Relaxed structures: Ga5InN6

Biaxial strain was applied to Ga5InN6 in the (0001) plane. Positive strain is tensile. Indices refer to the conventional cell of the ordered crystal (P3m1). The atoms and the rest of the lattice relaxed, so that the only stress is the imposed one.

Ga5InN6 (P3m1), -1% biaxial strain in the (0001) plane, relaxed in r2SCAN:
{"group": "P3m1", "cell": {"a": 3.205, "c": 15.993}, "sites": [["Ga", "1a", 0, 0, 0.5055], ["Ga", "1a", 0, 0, 0.8289], ["Ga", "1b", "1/3", "2/3", 0.3438], ["Ga", "1b", "1/3", "2/3", 0.6672], ["Ga", "1b", "1/3", "2/3", 0.9904], ["In", "1a", 0, 0, 0.1681], ["N", "1a", 0, 0, 0.3039], ["N", "1a", 0, 0, 0.6271], ["N", "1a", 0, 0, 0.9505], ["N", "1b", "1/3", "2/3", 0.1104], ["N", "1b", "1/3", "2/3", 0.4655], ["N", "1b", "1/3", "2/3", 0.7888]]}

Ga5InN6 (P3m1), -1% biaxial strain in the (0001) plane, relaxed in PBE:
{"group": "P3m1", "cell": {"a": 3.241, "c": 16.162}, "sites": [["Ga", "1a", 0, 0, 0.5053], ["Ga", "1a", 0, 0, 0.829], ["Ga", "1b", "1/3", "2/3", 0.3434], ["Ga", "1b", "1/3", "2/3", 0.6671], ["Ga", "1b", "1/3", "2/3", 0.9906], ["In", "1a", 0, 0, 0.1679], ["N", "1a", 0, 0, 0.3036], ["N", "1a", 0, 0, 0.6271], ["N", "1a", 0, 0, 0.9508], ["N", "1b", "1/3", "2/3", 0.1108], ["N", "1b", "1/3", "2/3", 0.4654], ["N", "1b", "1/3", "2/3", 0.7889]]}

Ga5InN6 (P3m1), -1% biaxial strain in the (0001) plane, relaxed in r2SCAN+rVV10:
{"group": "P3m1", "cell": {"a": 3.198, "c": 15.964}, "sites": [["Ga", "1a", 0, 0, 0.5055], ["Ga", "1a", 0, 0, 0.8289], ["Ga", "1b", "1/3", "2/3", 0.3438], ["Ga", "1b", "1/3", "2/3", 0.6672], ["Ga", "1b", "1/3", "2/3", 0.9904], ["In", "1a", 0, 0, 0.1682], ["N", "1a", 0, 0, 0.3039], ["N", "1a", 0, 0, 0.6271], ["N", "1a", 0, 0, 0.9505], ["N", "1b", "1/3", "2/3", 0.1103], ["N", "1b", "1/3", "2/3", 0.4655], ["N", "1b", "1/3", "2/3", 0.7888]]}

Ga5InN6 (P3m1), -0.5% biaxial strain in the (0001) plane, relaxed in r2SCAN:
{"group": "P3m1", "cell": {"a": 3.221, "c": 15.953}, "sites": [["Ga", "1a", 0, 0, 0.5053], ["Ga", "1a", 0, 0, 0.8287], ["Ga", "1b", "1/3", "2/3", 0.3435], ["Ga", "1b", "1/3", "2/3", 0.667], ["Ga", "1b", "1/3", "2/3", 0.9903], ["In", "1a", 0, 0, 0.1677], ["N", "1a", 0, 0, 0.304], ["N", "1a", 0, 0, 0.6273], ["N", "1a", 0, 0, 0.9508], ["N", "1b", "1/3", "2/3", 0.1107], ["N", "1b", "1/3", "2/3", 0.4657], ["N", "1b", "1/3", "2/3", 0.789]]}

Ga5InN6 (P3m1), -0.5% biaxial strain in the (0001) plane, relaxed in PBE:
{"group": "P3m1", "cell": {"a": 3.257, "c": 16.123}, "sites": [["Ga", "1a", 0, 0, 0.5051], ["Ga", "1a", 0, 0, 0.8288], ["Ga", "1b", "1/3", "2/3", 0.3432], ["Ga", "1b", "1/3", "2/3", 0.667], ["Ga", "1b", "1/3", "2/3", 0.9905], ["In", "1a", 0, 0, 0.1676], ["N", "1a", 0, 0, 0.3038], ["N", "1a", 0, 0, 0.6273], ["N", "1a", 0, 0, 0.951], ["N", "1b", "1/3", "2/3", 0.1111], ["N", "1b", "1/3", "2/3", 0.4655], ["N", "1b", "1/3", "2/3", 0.7891]]}

Ga5InN6 (P3m1), -0.5% biaxial strain in the (0001) plane, relaxed in r2SCAN+rVV10:
{"group": "P3m1", "cell": {"a": 3.214, "c": 15.923}, "sites": [["Ga", "1a", 0, 0, 0.5053], ["Ga", "1a", 0, 0, 0.8287], ["Ga", "1b", "1/3", "2/3", 0.3435], ["Ga", "1b", "1/3", "2/3", 0.667], ["Ga", "1b", "1/3", "2/3", 0.9902], ["In", "1a", 0, 0, 0.1678], ["N", "1a", 0, 0, 0.304], ["N", "1a", 0, 0, 0.6273], ["N", "1a", 0, 0, 0.9508], ["N", "1b", "1/3", "2/3", 0.1106], ["N", "1b", "1/3", "2/3", 0.4657], ["N", "1b", "1/3", "2/3", 0.789]]}

Ga5InN6 (P3m1), +0.5% biaxial strain in the (0001) plane, relaxed in r2SCAN:
{"group": "P3m1", "cell": {"a": 3.254, "c": 15.873}, "sites": [["Ga", "1a", 0, 0, 0.5048], ["Ga", "1a", 0, 0, 0.8284], ["Ga", "1b", "1/3", "2/3", 0.3431], ["Ga", "1b", "1/3", "2/3", 0.6666], ["Ga", "1b", "1/3", "2/3", 0.99], ["In", "1a", 0, 0, 0.167], ["N", "1a", 0, 0, 0.3043], ["N", "1a", 0, 0, 0.6277], ["N", "1a", 0, 0, 0.9513], ["N", "1b", "1/3", "2/3", 0.1113], ["N", "1b", "1/3", "2/3", 0.466], ["N", "1b", "1/3", "2/3", 0.7895]]}

Ga5InN6 (P3m1), +0.5% biaxial strain in the (0001) plane, relaxed in PBE:
{"group": "P3m1", "cell": {"a": 3.29, "c": 16.046}, "sites": [["Ga", "1a", 0, 0, 0.5047], ["Ga", "1a", 0, 0, 0.8285], ["Ga", "1b", "1/3", "2/3", 0.3428], ["Ga", "1b", "1/3", "2/3", 0.6666], ["Ga", "1b", "1/3", "2/3", 0.9903], ["In", "1a", 0, 0, 0.1669], ["N", "1a", 0, 0, 0.304], ["N", "1a", 0, 0, 0.6276], ["N", "1a", 0, 0, 0.9515], ["N", "1b", "1/3", "2/3", 0.1117], ["N", "1b", "1/3", "2/3", 0.4658], ["N", "1b", "1/3", "2/3", 0.7895]]}

Ga5InN6 (P3m1), +0.5% biaxial strain in the (0001) plane, relaxed in r2SCAN+rVV10:
{"group": "P3m1", "cell": {"a": 3.246, "c": 15.841}, "sites": [["Ga", "1a", 0, 0, 0.5048], ["Ga", "1a", 0, 0, 0.8284], ["Ga", "1b", "1/3", "2/3", 0.3431], ["Ga", "1b", "1/3", "2/3", 0.6666], ["Ga", "1b", "1/3", "2/3", 0.99], ["In", "1a", 0, 0, 0.1671], ["N", "1a", 0, 0, 0.3043], ["N", "1a", 0, 0, 0.6277], ["N", "1a", 0, 0, 0.9513], ["N", "1b", "1/3", "2/3", 0.1112], ["N", "1b", "1/3", "2/3", 0.466], ["N", "1b", "1/3", "2/3", 0.7895]]}

Ga5InN6 (P3m1), +1% biaxial strain in the (0001) plane, relaxed in r2SCAN:
{"group": "P3m1", "cell": {"a": 3.27, "c": 15.833}, "sites": [["Ga", "1a", 0, 0, 0.5046], ["Ga", "1a", 0, 0, 0.8283], ["Ga", "1b", "1/3", "2/3", 0.3429], ["Ga", "1b", "1/3", "2/3", 0.6665], ["Ga", "1b", "1/3", "2/3", 0.9899], ["In", "1a", 0, 0, 0.1666], ["N", "1a", 0, 0, 0.3044], ["N", "1a", 0, 0, 0.6279], ["N", "1a", 0, 0, 0.9515], ["N", "1b", "1/3", "2/3", 0.1116], ["N", "1b", "1/3", "2/3", 0.4662], ["N", "1b", "1/3", "2/3", 0.7897]]}

Ga5InN6 (P3m1), +1% biaxial strain in the (0001) plane, relaxed in PBE:
{"group": "P3m1", "cell": {"a": 3.306, "c": 16.007}, "sites": [["Ga", "1a", 0, 0, 0.5045], ["Ga", "1a", 0, 0, 0.8284], ["Ga", "1b", "1/3", "2/3", 0.3426], ["Ga", "1b", "1/3", "2/3", 0.6665], ["Ga", "1b", "1/3", "2/3", 0.9902], ["In", "1a", 0, 0, 0.1666], ["N", "1a", 0, 0, 0.3041], ["N", "1a", 0, 0, 0.6278], ["N", "1a", 0, 0, 0.9517], ["N", "1b", "1/3", "2/3", 0.112], ["N", "1b", "1/3", "2/3", 0.4659], ["N", "1b", "1/3", "2/3", 0.7897]]}

Ga5InN6 (P3m1), +1% biaxial strain in the (0001) plane, relaxed in r2SCAN+rVV10:
{"group": "P3m1", "cell": {"a": 3.262, "c": 15.799}, "sites": [["Ga", "1a", 0, 0, 0.5046], ["Ga", "1a", 0, 0, 0.8283], ["Ga", "1b", "1/3", "2/3", 0.3429], ["Ga", "1b", "1/3", "2/3", 0.6664], ["Ga", "1b", "1/3", "2/3", 0.9898], ["In", "1a", 0, 0, 0.1667], ["N", "1a", 0, 0, 0.3045], ["N", "1a", 0, 0, 0.6279], ["N", "1a", 0, 0, 0.9515], ["N", "1b", "1/3", "2/3", 0.1115], ["N", "1b", "1/3", "2/3", 0.4662], ["N", "1b", "1/3", "2/3", 0.7897]]}

Ga5InN6 (P3m1), +1% biaxial strain in the (0001) plane, other dimensions held, relaxed in r2SCAN:
{"group": "P3m1", "cell": {"a": 3.27, "c": 15.914}, "sites": [["Ga", "1a", 0, 0, 0.5048], ["Ga", "1a", 0, 0, 0.8284], ["Ga", "1b", "1/3", "2/3", 0.343], ["Ga", "1b", "1/3", "2/3", 0.6666], ["Ga", "1b", "1/3", "2/3", 0.99], ["In", "1a", 0, 0, 0.1667], ["N", "1a", 0, 0, 0.3043], ["N", "1a", 0, 0, 0.6277], ["N", "1a", 0, 0, 0.9514], ["N", "1b", "1/3", "2/3", 0.1114], ["N", "1b", "1/3", "2/3", 0.466], ["N", "1b", "1/3", "2/3", 0.7895]]}

Ga5InN6 (P3m1), +1% biaxial strain in the (0001) plane, other dimensions held, relaxed in PBE:
{"group": "P3m1", "cell": {"a": 3.306, "c": 16.084}, "sites": [["Ga", "1a", 0, 0, 0.5046], ["Ga", "1a", 0, 0, 0.8285], ["Ga", "1b", "1/3", "2/3", 0.3427], ["Ga", "1b", "1/3", "2/3", 0.6666], ["Ga", "1b", "1/3", "2/3", 0.9903], ["In", "1a", 0, 0, 0.1667], ["N", "1a", 0, 0, 0.304], ["N", "1a", 0, 0, 0.6277], ["N", "1a", 0, 0, 0.9516], ["N", "1b", "1/3", "2/3", 0.1118], ["N", "1b", "1/3", "2/3", 0.4658], ["N", "1b", "1/3", "2/3", 0.7896]]}

Ga5InN6 (P3m1), +1% biaxial strain in the (0001) plane, other dimensions held, relaxed in r2SCAN+rVV10:
{"group": "P3m1", "cell": {"a": 3.262, "c": 15.887}, "sites": [["Ga", "1a", 0, 0, 0.5048], ["Ga", "1a", 0, 0, 0.8284], ["Ga", "1b", "1/3", "2/3", 0.343], ["Ga", "1b", "1/3", "2/3", 0.6666], ["Ga", "1b", "1/3", "2/3", 0.99], ["In", "1a", 0, 0, 0.1669], ["N", "1a", 0, 0, 0.3043], ["N", "1a", 0, 0, 0.6277], ["N", "1a", 0, 0, 0.9514], ["N", "1b", "1/3", "2/3", 0.1114], ["N", "1b", "1/3", "2/3", 0.466], ["N", "1b", "1/3", "2/3", 0.7895]]}
